Relaxed structures: NiAl7

In NiAl7, one Al atom in 28 (next to 12 Al) was replaced by Si, Zn or Sn. All runs used one cell of 32 atoms, in which the atoms and the lattice relaxed.

NiAl7 (Fm-3m), relaxed in PBEsol:
{"group": "Fm-3m", "cell": {"a": 7.815}, "sites": [["Al", "4b", 0, 0, 0.5], ["Al", "24d", 0, 0.25, 0.25], ["Ni", "4a", 0, 0, 0]]}

NiAl7 (Fm-3m), relaxed in r2SCAN+SOC:
{"group": "Fm-3m", "cell": {"a": 7.799}, "sites": [["Al", "4b", 0, 0, 0.5], ["Al", "24d", 0, 0.25, 0.25], ["Ni", "4a", 0, 0, 0]]}

NiAl7 (Fm-3m), relaxed in HSE06:
{"group": "Fm-3m", "cell": {"a": 7.837}, "sites": [["Al", "4b", 0, 0, 0.5], ["Al", "24d", 0, 0.25, 0.25], ["Ni", "4a", 0, 0, 0]]}

NiAl7 (Fm-3m), relaxed in HSE12s:
{"group": "Fm-3m", "cell": {"a": 7.83}, "sites": [["Al", "4b", 0, 0, 0.5], ["Al", "24d", 0, 0.25, 0.25], ["Ni", "4a", 0, 0, 0]]}

Si substituting for Al (next to 12 Al) in NiAl7 (Fm-3m), 1 in 28, relaxed in r2SCAN:
{"group": "Pm-3m", "cell": {"a": 7.782}, "sites": [["Al", "3d", 0, 0, 0.5], ["Al", "12i", 0, 0.2503, 0.2503], ["Al", "12j", 0.2511, 0.2511, 0.5], ["Ni", "1a", 0, 0, 0], ["Ni", "3c", 0, 0.5, 0.5], ["Si", "1b", 0.5, 0.5, 0.5]]}

Si substituting for Al (next to 12 Al) in NiAl7 (Fm-3m), 1 in 28, relaxed in PBEsol:
{"group": "Pm-3m", "cell": {"a": 7.798}, "sites": [["Al", "3d", 0, 0, 0.5], ["Al", "12i", 0, 0.2503, 0.2503], ["Al", "12j", 0.2511, 0.2511, 0.5], ["Ni", "1a", 0, 0, 0], ["Ni", "3c", 0, 0.5, 0.5], ["Si", "1b", 0.5, 0.5, 0.5]]}

Si substituting for Al (next to 12 Al) in NiAl7 (Fm-3m), 1 in 28, relaxed in r2SCAN+SOC:
{"group": "Pm-3m", "cell": {"a": 7.782}, "sites": [["Al", "3d", 0, 0, 0.5], ["Al", "12i", 0, 0.2502, 0.2502], ["Al", "12j", 0.2511, 0.2511, 0.5], ["Ni", "1a", 0, 0, 0], ["Ni", "3c", 0, 0.5, 0.5], ["Si", "1b", 0.5, 0.5, 0.5]]}

Si substituting for Al (next to 12 Al) in NiAl7 (Fm-3m), 1 in 28, relaxed in HSE06:
{"group": "Pm-3m", "cell": {"a": 7.819}, "sites": [["Al", "3d", 0, 0, 0.5], ["Al", "12i", 0, 0.2503, 0.2503], ["Al", "12j", 0.251, 0.251, 0.5], ["Ni", "1a", 0, 0, 0], ["Ni", "3c", 0, 0.5, 0.5], ["Si", "1b", 0.5, 0.5, 0.5]]}

Si substituting for Al (next to 12 Al) in NiAl7 (Fm-3m), 1 in 28, relaxed in HSE12s:
{"group": "Pm-3m", "cell": {"a": 7.813}, "sites": [["Al", "3d", 0, 0, 0.5], ["Al", "12i", 0, 0.2503, 0.2503], ["Al", "12j", 0.251, 0.251, 0.5], ["Ni", "1a", 0, 0, 0], ["Ni", "3c", 0, 0.5, 0.5], ["Si", "1b", 0.5, 0.5, 0.5]]}

Zn substituting for Al (next to 12 Al) in NiAl7 (Fm-3m), 1 in 28, relaxed in r2SCAN:
{"group": "Pm-3m", "cell": {"a": 7.796}, "sites": [["Al", "3d", 0, 0, 0.5], ["Al", "12i", 0, 0.2509, 0.2509], ["Al", "12j", 0.2501, 0.2501, 0.5], ["Ni", "1a", 0, 0, 0], ["Ni", "3c", 0, 0.5, 0.5], ["Zn", "1b", 0.5, 0.5, 0.5]]}

Zn substituting for Al (next to 12 Al) in NiAl7 (Fm-3m), 1 in 28, relaxed in PBEsol:
{"group": "Pm-3m", "cell": {"a": 7.81}, "sites": [["Al", "3d", 0, 0, 0.5], ["Al", "12i", 0, 0.2509, 0.2509], ["Al", "12j", 0.2503, 0.2503, 0.5], ["Ni", "1a", 0, 0, 0], ["Ni", "3c", 0, 0.5, 0.5], ["Zn", "1b", 0.5, 0.5, 0.5]]}

Zn substituting for Al (next to 12 Al) in NiAl7 (Fm-3m), 1 in 28, relaxed in r2SCAN+SOC:
{"group": "Pm-3m", "cell": {"a": 7.796}, "sites": [["Al", "3d", 0, 0, 0.5], ["Al", "12i", 0, 0.2509, 0.2509], ["Al", "12j", 0.25, 0.25, 0.5], ["Ni", "1a", 0, 0, 0], ["Ni", "3c", 0, 0.5, 0.5], ["Zn", "1b", 0.5, 0.5, 0.5]]}

Zn substituting for Al (next to 12 Al) in NiAl7 (Fm-3m), 1 in 28, relaxed in HSE06:
{"group": "Pm-3m", "cell": {"a": 7.838}, "sites": [["Al", "3d", 0, 0, 0.5], ["Al", "12i", 0, 0.2509, 0.2509], ["Al", "12j", 0.2501, 0.2501, 0.5], ["Ni", "1a", 0, 0, 0], ["Ni", "3c", 0, 0.5, 0.5], ["Zn", "1b", 0.5, 0.5, 0.5]]}

Zn substituting for Al (next to 12 Al) in NiAl7 (Fm-3m), 1 in 28, relaxed in HSE12s:
{"group": "Pm-3m", "cell": {"a": 7.832}, "sites": [["Al", "3d", 0, 0, 0.5], ["Al", "12i", 0, 0.2509, 0.2509], ["Al", "12j", 0.25, 0.25, 0.5], ["Ni", "1a", 0, 0, 0], ["Ni", "3c", 0, 0.5, 0.5], ["Zn", "1b", 0.5, 0.5, 0.5]]}

Sn substituting for Al (next to 12 Al) in NiAl7 (Fm-3m), 1 in 28, relaxed in r2SCAN:
{"group": "Pm-3m", "cell": {"a": 7.855}, "sites": [["Al", "3d", 0, 0, 0.5], ["Al", "12i", 0, 0.2486, 0.2486], ["Al", "12j", 0.2437, 0.2437, 0.5], ["Ni", "1a", 0, 0, 0], ["Ni", "3c", 0, 0.5, 0.5], ["Sn", "1b", 0.5, 0.5, 0.5]]}

Sn substituting for Al (next to 12 Al) in NiAl7 (Fm-3m), 1 in 28, relaxed in PBEsol:
{"group": "Pm-3m", "cell": {"a": 7.87}, "sites": [["Al", "3d", 0, 0, 0.5], ["Al", "12i", 0, 0.2487, 0.2487], ["Al", "12j", 0.2438, 0.2438, 0.5], ["Ni", "1a", 0, 0, 0], ["Ni", "3c", 0, 0.5, 0.5], ["Sn", "1b", 0.5, 0.5, 0.5]]}

Sn substituting for Al (next to 12 Al) in NiAl7 (Fm-3m), 1 in 28, relaxed in r2SCAN+SOC:
{"group": "Pm-3m", "cell": {"a": 7.855}, "sites": [["Al", "3d", 0, 0, 0.5], ["Al", "12i", 0, 0.2486, 0.2486], ["Al", "12j", 0.2437, 0.2437, 0.5], ["Ni", "1a", 0, 0, 0], ["Ni", "3c", 0, 0.5, 0.5], ["Sn", "1b", 0.5, 0.5, 0.5]]}

Sn substituting for Al (next to 12 Al) in NiAl7 (Fm-3m), 1 in 28, relaxed in HSE06:
{"group": "Pm-3m", "cell": {"a": 7.893}, "sites": [["Al", "3d", 0, 0, 0.5], ["Al", "12i", 0, 0.2487, 0.2487], ["Al", "12j", 0.2437, 0.2437, 0.5], ["Ni", "1a", 0, 0, 0], ["Ni", "3c", 0, 0.5, 0.5], ["Sn", "1b", 0.5, 0.5, 0.5]]}

Sn substituting for Al (next to 12 Al) in NiAl7 (Fm-3m), 1 in 28, relaxed in HSE12s:
{"group": "Pm-3m", "cell": {"a": 7.886}, "sites": [["Al", "3d", 0, 0, 0.5], ["Al", "12i", 0, 0.2487, 0.2487], ["Al", "12j", 0.2438, 0.2438, 0.5], ["Ni", "1a", 0, 0, 0], ["Ni", "3c", 0, 0.5, 0.5], ["Sn", "1b", 0.5, 0.5, 0.5]]}
